Relaxed structures: Fe5Co2Ni5

Shear strain was applied to Fe5Co2Ni5 between [010] and [001]. The strain is the decrease of the right angle between them, in hundredths of a radian. Indices refer to the conventional cell of the ordered crystal (C2/m). Only the atoms relaxed in the strained cells.

Fe5Co2Ni5 (C2/m), spin-polarized, relaxed in r2SCAN:
{"group": "C2/m", "cell": {"a": 10.969, "b": 3.608, "c": 7.664, "beta": 117.93}, "sites": [["Co", "4i", 0.1667, 0, 0.5043], ["Fe", "2a", 0, 0, 0], ["Fe", "4i", 0.0804, 0, 0.7471], ["Fe", "4i", 0.2458, 0, 0.2543], ["Ni", "2d", 0, 0.5, 0.5], ["Ni", "4i", 0.0829, 0.5, 0.2538], ["Ni", "4i", 0.1691, 0.5, 0.9996]]}

Fe5Co2Ni5 (C2/m), +1.12% shear strain between [010] and [001], spin-polarized, relaxed in r2SCAN:
{"group": "P-1", "cell": {"a": 3.612, "b": 5.769, "c": 7.231, "alpha": 100.06, "beta": 103.99, "gamma": 107.96}, "sites": [["Co", "2i", 0.3374, 0.171, 0.5043], ["Fe", "1a", 0, 0, 0], ["Fe", "2i", 0.0086, 0.7627, 0.2544], ["Fe", "2i", 0.3338, 0.4138, 0.2529], ["Ni", "1g", 0, 0.5, 0.5], ["Ni", "2i", 0.3288, 0.9121, 0.7462], ["Ni", "2i", 0.3302, 0.6612, 0.9996]]}

Fe5Co2Ni5 (C2/m), +1.12% shear strain between [010] and [001], spin-polarized, relaxed in PBEsol:
{"group": "P-1", "cell": {"a": 3.545, "b": 5.553, "c": 7.352, "alpha": 99.48, "beta": 103.47, "gamma": 108.33}, "sites": [["Co", "2i", 0.335, 0.1659, 0.5043], ["Fe", "1a", 0, 0, 0], ["Fe", "2i", 0.0045, 0.7589, 0.2502], ["Fe", "2i", 0.3344, 0.415, 0.2538], ["Ni", "1g", 0, 0.5, 0.5], ["Ni", "2i", 0.3311, 0.9142, 0.748], ["Ni", "2i", 0.3317, 0.6654, 0.998]]}

Fe5Co2Ni5 (C2/m), +2.25% shear strain between [010] and [001], spin-polarized, relaxed in r2SCAN:
{"group": "P-1", "cell": {"a": 3.613, "b": 5.761, "c": 7.216, "alpha": 100.31, "beta": 103.54, "gamma": 107.7}, "sites": [["Co", "2i", 0.3371, 0.1708, 0.5042], ["Fe", "1a", 0, 0, 0], ["Fe", "2i", 0.0084, 0.7626, 0.2543], ["Fe", "2i", 0.3343, 0.4138, 0.253], ["Ni", "1g", 0, 0.5, 0.5], ["Ni", "2i", 0.3286, 0.9121, 0.7462], ["Ni", "2i", 0.3299, 0.6612, 0.9995]]}

Fe5Co2Ni5 (C2/m), +2.25% shear strain between [010] and [001], spin-polarized, relaxed in PBEsol:
{"group": "P-1", "cell": {"a": 3.545, "b": 5.544, "c": 7.337, "alpha": 99.74, "beta": 103.01, "gamma": 108.07}, "sites": [["Co", "2i", 0.3349, 0.1659, 0.5043], ["Fe", "1a", 0, 0, 0], ["Fe", "2i", 0.0044, 0.7589, 0.2503], ["Fe", "2i", 0.3343, 0.415, 0.2538], ["Ni", "1g", 0, 0.5, 0.5], ["Ni", "2i", 0.3311, 0.9142, 0.748], ["Ni", "2i", 0.3316, 0.6654, 0.998]]}

Fe5Co2Ni5 (C2/m), +3.38% shear strain between [010] and [001], spin-polarized, relaxed in r2SCAN:
{"group": "P-1", "cell": {"a": 3.613, "b": 5.752, "c": 7.202, "alpha": 100.56, "beta": 103.09, "gamma": 107.44}, "sites": [["Co", "2i", 0.3366, 0.1705, 0.5041], ["Fe", "1a", 0, 0, 0], ["Fe", "2i", 0.0082, 0.7624, 0.2542], ["Fe", "2i", 0.3348, 0.4138, 0.2531], ["Ni", "1g", 0, 0.5, 0.5], ["Ni", "2i", 0.3284, 0.9122, 0.7463], ["Ni", "2i", 0.3297, 0.6611, 0.9994]]}

Fe5Co2Ni5 (C2/m), +3.38% shear strain between [010] and [001], spin-polarized, relaxed in PBEsol:
{"group": "P-1", "cell": {"a": 3.545, "b": 5.536, "c": 7.323, "alpha": 99.99, "beta": 102.55, "gamma": 107.81}, "sites": [["Co", "2i", 0.3348, 0.1659, 0.5044], ["Fe", "1a", 0, 0, 0], ["Fe", "2i", 0.0043, 0.7589, 0.2503], ["Fe", "2i", 0.3343, 0.4149, 0.2537], ["Ni", "1g", 0, 0.5, 0.5], ["Ni", "2i", 0.3311, 0.9142, 0.748], ["Ni", "2i", 0.3314, 0.6653, 0.9979]]}
